Relaxed structures: Sr3SiO5

In Sr3SiO5, one O atom in 20 (5-fold site) was replaced by H or Se. All runs used one cell of 36 atoms, in which the atoms and the lattice relaxed.

Sr3SiO5 (P4/ncc), relaxed in HSE06:
{"group": "P4/ncc", "origin": 2, "cell": {"a": 7.036, "c": 10.736}, "sites": [["O", "4c", 0.25, 0.25, 0.2142], ["O", "16g", 0.0854, 0.6658, 0.5921], ["Si", "4b", 0.25, 0.75, 0], ["Sr", "4c", 0.25, 0.25, 0.4873], ["Sr", "8f", 0.0547, 0.5547, 0.25]]}

Sr3SiO5 (P4/ncc), relaxed in r2SCAN+D3(BJ)-ATM:
{"group": "P4/ncc", "origin": 2, "cell": {"a": 6.91, "c": 10.776}, "sites": [["O", "4c", 0.25, 0.25, 0.2225], ["O", "16g", 0.093, 0.6475, 0.5921], ["Si", "4b", 0.25, 0.75, 0], ["Sr", "4c", 0.25, 0.25, 0.4927], ["Sr", "8f", 0.0634, 0.5634, 0.25]]}

H substituting for O (5-fold site) in Sr3SiO5 (P4/ncc), 1 in 20, spin-polarized, relaxed in HSE06:
{"group": "P4", "cell": {"a": 7.06, "c": 10.835}, "sites": [["H", "1b", 0.5, 0.5, 0.2241], ["O", "1a", 0, 0, 0.2143], ["O", "1a", 0, 0, 0.7172], ["O", "1b", 0.5, 0.5, 0.7794], ["O", "4d", 0.0753, 0.332, 0.4093], ["O", "4d", 0.0855, 0.6634, 0.9095], ["O", "4d", 0.162, 0.582, 0.596], ["O", "4d", 0.1631, 0.4147, 0.0926], ["Si", "2c", 0, 0.5, 0.0014], ["Si", "2c", 0, 0.5, 0.5011], ["Sr", "1a", 0, 0, 0.4891], ["Sr", "1a", 0, 0, 0.9891], ["Sr", "1b", 0.5, 0.5, 0.0048], ["Sr", "1b", 0.5, 0.5, 0.5412], ["Sr", "4d", 0.1906, 0.3026, 0.7515], ["Sr", "4d", 0.1958, 0.6997, 0.25]]}

H substituting for O (5-fold site) in Sr3SiO5 (P4/ncc), 1 in 20, spin-polarized, relaxed in PBEsol (doubtful):
{"group": "P4", "cell": {"a": 7.02, "c": 10.721}, "sites": [["H", "1b", 0.5, 0.5, 0.2704], ["O", "1a", 0, 0, 0.2129], ["O", "1a", 0, 0, 0.7195], ["O", "1b", 0.5, 0.5, 0.7785], ["O", "4d", 0.0869, 0.3338, 0.4059], ["O", "4d", 0.0873, 0.665, 0.909], ["O", "4d", 0.1628, 0.5876, 0.594], ["O", "4d", 0.167, 0.4166, 0.0956], ["Si", "2c", 0, 0.5, 0.002], ["Si", "2c", 0, 0.5, 0.4988], ["Sr", "1a", 0, 0, 0.493], ["Sr", "1a", 0, 0, 0.9834], ["Sr", "1b", 0.5, 0.5, 0.0053], ["Sr", "1b", 0.5, 0.5, 0.5264], ["Sr", "4d", 0.1835, 0.7001, 0.2477], ["Sr", "4d", 0.191, 0.3058, 0.75]]}

H substituting for O (5-fold site) in Sr3SiO5 (P4/ncc), 1 in 20, spin-polarized, relaxed in r2SCAN:
{"group": "P4", "cell": {"a": 6.964, "c": 10.903}, "sites": [["H", "1b", 0.5, 0.5, 0.2154], ["O", "1a", 0, 0, 0.2216], ["O", "1a", 0, 0, 0.7236], ["O", "1b", 0.5, 0.5, 0.7734], ["O", "4d", 0.0893, 0.3369, 0.4091], ["O", "4d", 0.1024, 0.6557, 0.9093], ["O", "4d", 0.1553, 0.3974, 0.0927], ["O", "4d", 0.1566, 0.5966, 0.5956], ["Si", "2c", 0, 0.5, 0.0015], ["Si", "2c", 0, 0.5, 0.501], ["Sr", "1a", 0, 0, 0.4929], ["Sr", "1a", 0, 0, 0.9954], ["Sr", "1b", 0.5, 0.5, 0.5375], ["Sr", "1b", 0.5, 0.5, 0.999], ["Sr", "4d", 0.1833, 0.3101, 0.7518], ["Sr", "4d", 0.1893, 0.6914, 0.2506]]}

H substituting for O (5-fold site) in Sr3SiO5 (P4/ncc), 1 in 20, spin-polarized, relaxed in r2SCAN+D3(BJ)-ATM:
{"group": "P4", "cell": {"a": 6.91, "c": 10.898}, "sites": [["H", "1b", 0.5, 0.5, 0.2129], ["O", "1a", 0, 0, 0.2246], ["O", "1a", 0, 0, 0.726], ["O", "1b", 0.5, 0.5, 0.7708], ["O", "4d", 0.0945, 0.3388, 0.409], ["O", "4d", 0.1085, 0.6528, 0.9092], ["O", "4d", 0.1524, 0.3911, 0.0928], ["O", "4d", 0.1548, 0.6017, 0.5955], ["Si", "2c", 0, 0.5, 0.0015], ["Si", "2c", 0, 0.5, 0.501], ["Sr", "1a", 0, 0, 0.494], ["Sr", "1a", 0, 0, 0.998], ["Sr", "1b", 0.5, 0.5, 0.5358], ["Sr", "1b", 0.5, 0.5, 0.9963], ["Sr", "4d", 0.1812, 0.3123, 0.7518], ["Sr", "4d", 0.1878, 0.6886, 0.2509]]}

Se substituting for O (5-fold site) in Sr3SiO5 (P4/ncc), 1 in 20, relaxed in HSE06:
{"group": "P4", "cell": {"a": 7.251, "c": 10.779}, "sites": [["O", "1a", 0, 0, 0.1991], ["O", "1a", 0, 0, 0.717], ["O", "1b", 0.5, 0.5, 0.7882], ["O", "4d", 0.0566, 0.3259, 0.4118], ["O", "4d", 0.0739, 0.6658, 0.9055], ["O", "4d", 0.1625, 0.4225, 0.0881], ["O", "4d", 0.1659, 0.5642, 0.5974], ["Se", "1b", 0.5, 0.5, 0.2952], ["Si", "2c", 0, 0.5, 0.5018], ["Si", "2c", 0, 0.5, 0.9964], ["Sr", "1a", 0, 0, 0.4903], ["Sr", "1a", 0, 0, 0.9715], ["Sr", "1b", 0.5, 0.5, 0.0126], ["Sr", "1b", 0.5, 0.5, 0.5531], ["Sr", "4d", 0.1737, 0.7109, 0.2409], ["Sr", "4d", 0.1995, 0.2963, 0.7505]]}

Se substituting for O (5-fold site) in Sr3SiO5 (P4/ncc), 1 in 20, relaxed in PBEsol:
{"group": "P4", "cell": {"a": 7.141, "c": 10.767}, "sites": [["O", "1a", 0, 0, 0.2006], ["O", "1a", 0, 0, 0.7206], ["O", "1b", 0.5, 0.5, 0.785], ["O", "4d", 0.0673, 0.3259, 0.4106], ["O", "4d", 0.0858, 0.6633, 0.9046], ["O", "4d", 0.1602, 0.4112, 0.0896], ["O", "4d", 0.1642, 0.5765, 0.5981], ["Se", "1b", 0.5, 0.5, 0.2924], ["Si", "2c", 0, 0.5, 0.5012], ["Si", "2c", 0, 0.5, 0.9968], ["Sr", "1a", 0, 0, 0.4937], ["Sr", "1a", 0, 0, 0.9737], ["Sr", "1b", 0.5, 0.5, 0.01], ["Sr", "1b", 0.5, 0.5, 0.55], ["Sr", "4d", 0.1672, 0.706, 0.2411], ["Sr", "4d", 0.1927, 0.3035, 0.7505]]}

Se substituting for O (5-fold site) in Sr3SiO5 (P4/ncc), 1 in 20, relaxed in r2SCAN:
{"group": "P4", "cell": {"a": 7.178, "c": 10.817}, "sites": [["O", "1a", 0, 0, 0.2024], ["O", "1a", 0, 0, 0.722], ["O", "1b", 0.5, 0.5, 0.7839], ["O", "4d", 0.0678, 0.3281, 0.4119], ["O", "4d", 0.088, 0.6602, 0.9053], ["O", "4d", 0.1569, 0.4086, 0.0884], ["O", "4d", 0.1625, 0.5768, 0.5973], ["Se", "1b", 0.5, 0.5, 0.2912], ["Si", "2c", 0, 0.5, 0.5016], ["Si", "2c", 0, 0.5, 0.9966], ["Sr", "1a", 0, 0, 0.4938], ["Sr", "1a", 0, 0, 0.9743], ["Sr", "1b", 0.5, 0.5, 0.0087], ["Sr", "1b", 0.5, 0.5, 0.5494], ["Sr", "4d", 0.1656, 0.7048, 0.2411], ["Sr", "4d", 0.192, 0.3045, 0.7506]]}

Se substituting for O (5-fold site) in Sr3SiO5 (P4/ncc), 1 in 20, relaxed in r2SCAN+D3(BJ)-ATM:
{"group": "P4", "cell": {"a": 7.13, "c": 10.802}, "sites": [["O", "1a", 0, 0, 0.2037], ["O", "1a", 0, 0, 0.7238], ["O", "1b", 0.5, 0.5, 0.7822], ["O", "4d", 0.0722, 0.3288, 0.4118], ["O", "4d", 0.0933, 0.6581, 0.9051], ["O", "4d", 0.1549, 0.4034, 0.0885], ["O", "4d", 0.1612, 0.5815, 0.5972], ["Se", "1b", 0.5, 0.5, 0.2896], ["Si", "2c", 0, 0.5, 0.5014], ["Si", "2c", 0, 0.5, 0.9966], ["Sr", "1a", 0, 0, 0.4953], ["Sr", "1a", 0, 0, 0.9756], ["Sr", "1b", 0.5, 0.5, 0.0071], ["Sr", "1b", 0.5, 0.5, 0.548], ["Sr", "4d", 0.1631, 0.7031, 0.2414], ["Sr", "4d", 0.1897, 0.3071, 0.7506]]}
